Magnetic moments of Ni3Fe2GeO8 (P63mc)

The starting structure is that of Li2SnV3O8 (Cc), with V replaced by Ni, Li replaced by Fe, and Sn replaced by Ge.

Method
VASP relaxed the atoms and the lattice in PBE+U, with PBE PAW potentials (O, Fe_pv, Ni_pv, Ge_d), a 520 eV cutoff, Gaussian smearing of 0.05 eV, U = 5.3 eV on Fe d, U = 6.2 eV on Ni d and 5×5×2 k-points along the computed cell's own vectors. r2SCAN was run once at that geometry, with no U, from the same starting spins. The spins are collinear and spin–orbit coupling is left out, so no moment has an orbital part. An atom's moment is the part within a sphere round it, so the atoms' moments needn't add up to the cell's. In a test, such moments on V to Ni lay typically 0.2 to 0.4 μB from measured ordered moments. In a test, a search of spin orders like the one below ended with antiparallel spins for three in four known antiferromagnets, and with parallel ones for seven in eight ferromagnets.

Computing times, on virtual CPUs of a shared Intel Xeon server
Method | k-points | Work | Runs | Total CPU time
PBE+U (VASP) | 5×5×2 | 1 cell of 28 atoms, relaxed | 12 | 7.7 h
r2SCAN (VASP) | 5×5×2 | 1 cell of 28 atoms, fixed geometry | 1 | 72 min
A total includes any relaxation, mostly from another method's geometry, and further runs for band edges, spin states, other properties or references, whose cells and meshes can differ.

The PBE+U formation energy is against the pure elements, each relaxed by the same method but with no U on Fe or Ni. It includes the fitted corrections of Wang et al. (2021) that the Materials Project uses: −0.687 eV for each O, −2.256 eV for each Fe and −2.541 eV for each Ni. In a test on known compounds, such values lay typically 0.05 eV per atom from measured enthalpies, and over 0.18 in one case of ten. It doesn't show whether the crystal is stable against other compounds.

Structure
The crystal is hexagonal, P63mc (No. 186), with a = 5.878 Å, c = 9.835 Å. These and the sites are of the conventional cell, and the computed one has 28 atoms.

Element | Site | Position | Spin moment in PBE+U (μB) | Spin moment in r2SCAN (μB)
O | 6c | 0.1696, 0.3391, 0.0841 | 0.07 | 0.07
O | 6c | 0.5156, 0.0311, 0.3540 | 0.05 | 0.03
O | 2b | 2/3, 1/3, 0.1007 | 0.08 | 0.07
O | 2a | 0, 0, 0.3080 | 0.08 | 0.08
Fe | 2b | 1/3, 2/3, 0.4111 | 4.20 | 3.95
Fe | 2a | 0, 0, 0.4926 | 4.19 | 3.95
Ni | 6c | 0.3455, 0.1727, 0.2148 | −1.73 | −1.55
Ge | 2b | 2/3, 1/3, 0.4832 | 0.02 | 0.03

Results
Net spin moment of the 28-atom cell: PBE+U gives 8.00 μB, r2SCAN gives 8.00 μB
Formation energy: PBE+U gives −1.553 eV/atom
Volume: PBE+U gives 10.51 Å³ per atom

In PBE+U the state given has antiparallel spins that don't cancel, and a gap at the computed k-points. Its spins started with sizes of 5 μB on Fe and 3 μB on Ni. The crystal was first relaxed from a start with parallel spins, and two other patterns of signs were then tried at that geometry. The lower lay 64 meV per atom of Fe or Ni below the first state, so it was relaxed in its turn and is the one given. The first had parallel spins, with a net moment of 32.00 μB for this cell. An order that wasn't tried may lie lower. The relaxation kept the symmetry of the atoms and their starting spins. Any distortions of under 0.02 Å were then averaged out. The crystal started in the space group Cc and ended in P63mc. That change may belong to this one state at 0 K, and need not be seen in a sample.